Relaxed structures: Ge2STe

Hydrostatic pressure was applied to Ge2STe. The atoms and the lattice relaxed at each pressure.

Ge2STe (P4/mmm), at 1.5 GPa, relaxed in PBE (GPAW):
{"group": "P4/mmm", "cell": {"a": 4.032, "c": 5.705}, "sites": [["Ge", "1a", 0, 0, 0], ["Ge", "1d", 0.5, 0.5, 0.5], ["S", "1b", 0, 0, 0.5], ["Te", "1c", 0.5, 0.5, 0]]}

Ge2STe (P4/mmm), at 3 GPa, relaxed in PBE (GPAW):
{"group": "P4/mmm", "cell": {"a": 4.0, "c": 5.661}, "sites": [["Ge", "1a", 0, 0, 0], ["Ge", "1d", 0.5, 0.5, 0.5], ["S", "1b", 0, 0, 0.5], ["Te", "1c", 0.5, 0.5, 0]]}

Ge2STe (P4/mmm), at 6 GPa, relaxed in PBE (GPAW):
{"group": "P4/mmm", "cell": {"a": 3.944, "c": 5.583}, "sites": [["Ge", "1a", 0, 0, 0], ["Ge", "1d", 0.5, 0.5, 0.5], ["S", "1b", 0, 0, 0.5], ["Te", "1c", 0.5, 0.5, 0]]}
